Orthorhombic HfNb2WP4 from first principles

HfNb2WP4 was modelled from TaNb2WP4 (Pmm2; itself made from TaP by substitution) by replacing Ta by Hf.

Method
Structure relaxed by r2SCAN in our DFT code. Relaxed separately: the hybrid HSE06 (our DFT code), PBEsol (our DFT code) and the machine-learned potential PET-OMat-S.

Computing times, on virtual CPUs of a shared AMD EPYC server
Method | k-points | One run
r2SCAN (our DFT code) | 11×11×3 | 63 s on 1 CPU
PBEsol (our DFT code) | 11×11×3 | 57 s on 1 CPU
OFR2 (VASP) | 11×11×3 | not given
r2SCAN+SOC (our DFT code) | 11×11×3 | 2.1 min on 6 CPUs
HSE06 (our DFT code) | 9×9×3 | 69 s on 4 CPUs
HISS (our DFT code) | 9×9×3 | 75 s on 4 CPUs
PET-OMat-S | n/a | under 1 s on 1 CPU
PBEsol+DMFT (w2dynamics) | 10×10×4 | not given
One run is the wall time to compute the 8-atom cell from scratch, at fixed geometry with those k-points, plus any analysis of its bands, orbitals and charges, which differs between methods. DMFT's k-points and times are for primitive cells, which can have fewer atoms, and one run covers its bands and all the iterations of its loop.

The formation energy's elemental references include orthorhombic P. HSE06 tends to make a metal's bands too wide and its moments too large, so a GGA is often nearer to measurement. The density of states is a broadened average over interpolated bands, and can be 20% or more from the value at the Fermi level itself.

Structure
data_HfNb2WP4
_symmetry_space_group_name_H-M 'Pmm2'
_symmetry_Int_Tables_number 25
_cell_length_a 3.332
_cell_length_b 3.336
_cell_length_c 11.519
_cell_angle_alpha 90
_cell_angle_beta 90
_cell_angle_gamma 90
loop_
_atom_site_label
_atom_site_fract_x
_atom_site_fract_y
_atom_site_fract_z
P1 0 0.5 0.5942
P2 0 0 0.8375
P3 0.5 0 0.0756
P4 0.5 0.5 0.3284
Nb1 0 0 0.2405
Nb2 0.5 0.5 0.7594
Hf1 0.5 0 0.5023
W1 0 0.5 0.998

Properties
Property | r2SCAN | HSE06 | PBEsol | PET-OMat-S
Formation energy (eV/atom) | −0.968 | −1.016 | −0.984 | −0.882
Volume per atom (Å³) | 16.01 | 15.78 | 15.64 | 16.18
Bulk modulus (GPa) | n/a | n/a | 201 | 180
Density of states at E_F (states/eV per atom) | 0.32 | 0.20 | 0.34 | n/a
Shear modulus (GPa) | n/a | n/a | 115 | 98
Debye temperature from elasticity (K) | n/a | n/a | 475 | 441
Highest phonon at Γ (cm⁻¹) | n/a | n/a | 411 | 397

It has no band gap in r2SCAN. It has none in HSE06 or HISS either. Dynamical mean-field theory (PBEsol+DMFT in w2dynamics; U = 3 eV and J = 0.48 eV on Nb d; a static U of 2 eV on P p) describes the paramagnet at 600 K. Such results depend on U and J, and some true Mott insulators stay metals. The paramagnet is a Fermi liquid. It has a mass enhancement of 1.0 and no large unscreened d moment.

Stability
At 0 K, r2SCAN finds no imaginary vibration in a supercell of 256 atoms.